Relaxed structures: CdNiC2O6

Biaxial strain was applied to CdNiC2O6 in the (0001) plane. Positive strain is tensile. Indices refer to the conventional cell of the ordered crystal (R-3). The atoms and the rest of the lattice relaxed, so that the only stress is the imposed one.

CdNiC2O6 (R-3), -2% biaxial strain in the (0001) plane, spin-polarized, relaxed in HSE06:
{"group": "R-3", "cell": {"a": 4.665, "c": 16.078}, "sites": [["C", "6c", 0, 0, 0.2428], ["Cd", "3a", 0, 0, 0], ["Ni", "3b", 0, 0, 0.5], ["O", "18f", 0.023, 0.2844, 0.2438]]}

CdNiC2O6 (R-3), -2% biaxial strain in the (0001) plane, spin-polarized, relaxed in PBEsol:
{"group": "R-3", "cell": {"a": 4.65, "c": 15.818}, "sites": [["C", "6c", 0, 0, 0.2424], ["Cd", "3a", 0, 0, 0], ["Ni", "3b", 0, 0, 0.5], ["O", "18f", 0.0243, 0.2881, 0.2434]]}

CdNiC2O6 (R-3), -2% biaxial strain in the (0001) plane, spin-polarized, relaxed in r2SCAN:
{"group": "R-3", "cell": {"a": 4.662, "c": 15.925}, "sites": [["C", "6c", 0, 0, 0.2427], ["Cd", "3a", 0, 0, 0], ["Ni", "3b", 0, 0, 0.5], ["O", "18f", 0.0241, 0.2863, 0.2437]]}

CdNiC2O6 (R-3), -2% biaxial strain in the (0001) plane, spin-polarized, relaxed in r2SCAN+rVV10:
{"group": "R-3", "cell": {"a": 4.653, "c": 15.788}, "sites": [["C", "6c", 0, 0, 0.2428], ["Cd", "3a", 0, 0, 0], ["Ni", "3b", 0, 0, 0.5], ["O", "18f", 0.0244, 0.2869, 0.2438]]}

CdNiC2O6 (R-3), -1% biaxial strain in the (0001) plane, spin-polarized, relaxed in HSE06:
{"group": "R-3", "cell": {"a": 4.712, "c": 15.88}, "sites": [["C", "6c", 0, 0, 0.243], ["Cd", "3a", 0, 0, 0], ["Ni", "3b", 0, 0, 0.5], ["O", "18f", 0.0241, 0.2824, 0.244]]}

CdNiC2O6 (R-3), -1% biaxial strain in the (0001) plane, spin-polarized, relaxed in PBEsol:
{"group": "R-3", "cell": {"a": 4.698, "c": 15.606}, "sites": [["C", "6c", 0, 0, 0.2426], ["Cd", "3a", 0, 0, 0], ["Ni", "3b", 0, 0, 0.5], ["O", "18f", 0.0255, 0.2861, 0.2436]]}

CdNiC2O6 (R-3), -1% biaxial strain in the (0001) plane, spin-polarized, relaxed in r2SCAN:
{"group": "R-3", "cell": {"a": 4.709, "c": 15.716}, "sites": [["C", "6c", 0, 0, 0.2429], ["Cd", "3a", 0, 0, 0], ["Ni", "3b", 0, 0, 0.5], ["O", "18f", 0.0252, 0.7409, 0.2439]]}

CdNiC2O6 (R-3), -1% biaxial strain in the (0001) plane, spin-polarized, relaxed in r2SCAN+rVV10:
{"group": "R-3", "cell": {"a": 4.701, "c": 15.573}, "sites": [["C", "6c", 0, 0, 0.2431], ["Cd", "3a", 0, 0, 0], ["Ni", "3b", 0, 0, 0.5], ["O", "18f", 0.0256, 0.285, 0.244]]}

CdNiC2O6 (R-3), +1% biaxial strain in the (0001) plane, spin-polarized, relaxed in HSE06:
{"group": "R-3", "cell": {"a": 4.807, "c": 15.507}, "sites": [["C", "6c", 0, 0, 0.2434], ["Cd", "3a", 0, 0, 0], ["Ni", "3b", 0, 0, 0.5], ["O", "18f", 0.0256, 0.7473, 0.2443]]}

CdNiC2O6 (R-3), +1% biaxial strain in the (0001) plane, spin-polarized, relaxed in PBEsol:
{"group": "R-3", "cell": {"a": 4.792, "c": 15.204}, "sites": [["C", "6c", 0, 0, 0.2429], ["Cd", "3a", 0, 0, 0], ["Ni", "3b", 0, 0, 0.5], ["O", "18f", 0.0269, 0.745, 0.2439]]}

CdNiC2O6 (R-3), +1% biaxial strain in the (0001) plane, spin-polarized, relaxed in r2SCAN:
{"group": "R-3", "cell": {"a": 4.805, "c": 15.322}, "sites": [["C", "6c", 0, 0, 0.2433], ["Cd", "3a", 0, 0, 0], ["Ni", "3b", 0, 0, 0.5], ["O", "18f", 0.0268, 0.7465, 0.2443]]}

CdNiC2O6 (R-3), +1% biaxial strain in the (0001) plane, spin-polarized, relaxed in r2SCAN+rVV10:
{"group": "R-3", "cell": {"a": 4.796, "c": 15.167}, "sites": [["C", "6c", 0, 0, 0.2434], ["Cd", "3a", 0, 0, 0], ["Ni", "3b", 0, 0, 0.5], ["O", "18f", 0.0271, 0.2808, 0.2444]]}

CdNiC2O6 (R-3), +2% biaxial strain in the (0001) plane, spin-polarized, relaxed in HSE06:
{"group": "R-3", "cell": {"a": 4.855, "c": 15.334}, "sites": [["C", "6c", 0, 0, 0.2435], ["Cd", "3a", 0, 0, 0], ["Ni", "3b", 0, 0, 0.5], ["O", "18f", 0.026, 0.2762, 0.2444]]}

CdNiC2O6 (R-3), +2% biaxial strain in the (0001) plane, spin-polarized, relaxed in PBEsol:
{"group": "R-3", "cell": {"a": 4.84, "c": 15.018}, "sites": [["C", "6c", 0, 0, 0.2431], ["Cd", "3a", 0, 0, 0], ["Ni", "3b", 0, 0, 0.5], ["O", "18f", 0.0272, 0.7476, 0.2441]]}

CdNiC2O6 (R-3), +2% biaxial strain in the (0001) plane, spin-polarized, relaxed in r2SCAN:
{"group": "R-3", "cell": {"a": 4.852, "c": 15.139}, "sites": [["C", "6c", 0, 0, 0.2434], ["Cd", "3a", 0, 0, 0], ["Ni", "3b", 0, 0, 0.5], ["O", "18f", 0.0271, 0.7491, 0.2444]]}

CdNiC2O6 (R-3), +2% biaxial strain in the (0001) plane, spin-polarized, relaxed in r2SCAN+rVV10:
{"group": "R-3", "cell": {"a": 4.843, "c": 14.978}, "sites": [["C", "6c", 0, 0, 0.2435], ["Cd", "3a", 0, 0, 0], ["Ni", "3b", 0, 0, 0.5], ["O", "18f", 0.0275, 0.2787, 0.2445]]}

CdNiC2O6 (R-3), +2% biaxial strain in the (0001) plane, other dimensions held, spin-polarized, relaxed in HSE06:
{"group": "R-3", "cell": {"a": 4.855, "c": 15.691}, "sites": [["C", "6c", 0, 0, 0.2433], ["Cd", "3a", 0, 0, 0], ["Ni", "3b", 0, 0, 0.5], ["O", "18f", 0.0254, 0.2762, 0.2442]]}

CdNiC2O6 (R-3), +2% biaxial strain in the (0001) plane, other dimensions held, spin-polarized, relaxed in PBEsol:
{"group": "R-3", "cell": {"a": 4.84, "c": 15.401}, "sites": [["C", "6c", 0, 0, 0.2428], ["Cd", "3a", 0, 0, 0], ["Ni", "3b", 0, 0, 0.5], ["O", "18f", 0.0265, 0.7468, 0.2438]]}

CdNiC2O6 (R-3), +2% biaxial strain in the (0001) plane, other dimensions held, spin-polarized, relaxed in r2SCAN:
{"group": "R-3", "cell": {"a": 4.852, "c": 15.516}, "sites": [["C", "6c", 0, 0, 0.2432], ["Cd", "3a", 0, 0, 0], ["Ni", "3b", 0, 0, 0.5], ["O", "18f", 0.0265, 0.7484, 0.2441]]}

CdNiC2O6 (R-3), +2% biaxial strain in the (0001) plane, other dimensions held, spin-polarized, relaxed in r2SCAN+rVV10:
{"group": "R-3", "cell": {"a": 4.843, "c": 15.365}, "sites": [["C", "6c", 0, 0, 0.2433], ["Cd", "3a", 0, 0, 0], ["Ni", "3b", 0, 0, 0.5], ["O", "18f", 0.0267, 0.2787, 0.2442]]}
